Relaxed structures: HfTiW4

One point defect at a time was put into HfTiW4: Ti vacancy; W-on-Hf antisite; Hf-on-W antisite. The perfect cell has 24 atoms. Its lattice was held, and the atoms relaxed.

HfTiW4 (F-43m), relaxed in PBE (Quantum ESPRESSO):
{"group": "F-43m", "cell": {"a": 7.547}, "sites": [["Hf", "4c", 0.25, 0.25, 0.25], ["Ti", "4a", 0, 0, 0], ["W", "16e", 0.1251, 0.1251, 0.6251]]}

A neutral Ti vacancy in HfTiW4 (F-43m), 24-atom cell, relaxed in PBE (Quantum ESPRESSO):
{"group": "P-43m", "cell": {"a": 7.547}, "sites": [["Hf", "4e", 0.2503, 0.2503, 0.2503], ["Ti", "3c", 0, 0.5, 0.5], ["W", "4e", 0.3749, 0.3749, 0.6251], ["W", "12i", 0.1257, 0.1257, 0.6244]]}

A neutral W-on-Hf antisite in HfTiW4 (F-43m), 24-atom cell, relaxed in PBE (Quantum ESPRESSO):
{"group": "P-43m", "cell": {"a": 7.547}, "sites": [["Hf", "3c", 0, 0.5, 0.5], ["Ti", "4e", 0.2501, 0.2501, 0.7499], ["W", "1a", 0, 0, 0], ["W", "4e", 0.3742, 0.3742, 0.3742], ["W", "12i", 0.1236, 0.1236, 0.3733]]}

A neutral Hf-on-W antisite in HfTiW4 (F-43m), 24-atom cell, relaxed in PBE (Quantum ESPRESSO):
{"group": "R3m", "cell": {"a": 10.673, "c": 13.072}, "sites": [["Hf", "3a", 0, 0, 0.3746], ["Hf", "3a", 0, 0, 0.7518], ["Hf", "9b", 0.0023, 0.5011, 0.7501], ["Ti", "3a", 0, 0, 0.9984], ["Ti", "9b", 0.1682, 0.3364, 0.3334], ["W", "9b", 0.0001, 0.5001, 0.375], ["W", "9b", 0.0835, 0.167, 0.5455], ["W", "9b", 0.1672, 0.0836, 0.2043], ["W", "18c", 0.0835, 0.4167, 0.5417]]}
